Triclinic Sc2AsPS8 from first principles

Sc2AsPS8 was modelled from ScPS4 (P-1) by replacing 50% of the P by As in an ordered pattern.

How was it computed?
We optimised the atoms and lattice with plane-wave r2SCAN+D3(BJ). For comparison we relaxed it with the hybrid HSE06+D3(BJ) and rVV10.

Computing times, on virtual CPUs of a shared Intel Xeon server
Method | k-points | One run
r2SCAN+D3(BJ) | 4×4×4 | 4.2 min on 2 CPUs
rVV10 | 4×4×4 | 2.4 min on 1 CPU
r2SCAN+D3(BJ)-ATM | 4×4×4 | 2.6 min on 1 CPU
DD-PBE0 | 2×2×2 | 1.9 min on 1 CPU
HSE06+D3(BJ) | 3×3×3 | 5.2 min on 1 CPU
One run is the wall time to compute the 12-atom cell from scratch, at fixed geometry with those k-points, plus any analysis of its bands, orbitals and charges, which differs between methods. One run of DD-PBE0 leaves out the run for its permittivity. Semilocal runs correct the energies, forces and stresses of HSE06+D3(BJ) for a coarse k-mesh, and a single run's time leaves them out.

The formation energy's elemental references include orthorhombic P and the S8 molecule. HSE06+D3(BJ): In tests on layered crystals, this functional made a layer's own lattice about 1% too small, and put the layers about 3% too close. The HSE06+D3(BJ) k-mesh is coarse, which can put its gap about 0.05 eV off.

Where are the atoms?
data_Sc2AsPS8
_symmetry_space_group_name_H-M 'P1'
_symmetry_Int_Tables_number 1
_cell_length_a 6.29
_cell_length_b 6.508
_cell_length_c 6.649
_cell_angle_alpha 85.05
_cell_angle_beta 88.83
_cell_angle_gamma 80.24
loop_
_atom_site_label
_atom_site_fract_x
_atom_site_fract_y
_atom_site_fract_z
As1 0.3141 0.7661 0.8037
P1 0.6885 0.2315 0.1904
S1 0.0662 0.0422 0.7449
S2 0.9171 0.9675 0.2556
S3 0.1096 0.5316 0.785
S4 0.8793 0.4549 0.2143
S5 0.4131 0.7878 0.1126
S6 0.5899 0.2186 0.8995
S7 0.4242 0.2631 0.3668
S8 0.599 0.7378 0.6234
Sc1 0.2037 0.1932 0.0681
Sc2 0.7953 0.8056 0.9359

What does the calculation predict?
Property | r2SCAN+D3(BJ) | HSE06+D3(BJ) | rVV10
Band gap (eV) | 1.70 | 2.33 | 1.16
Formation energy (eV/atom) | −1.080 | −1.110 | −0.960
Volume per atom (Å³) | 22.27 | 21.13 | 22.68
Bulk modulus (GPa) | n/a | n/a | 25

In r2SCAN+D3(BJ) the gap is indirect; the valence edge is mainly S p; the conduction edge is mainly Sc d and S p.

What is known of its stability?
At 0 K, r2SCAN+D3(BJ) finds no imaginary vibration at the zone centre.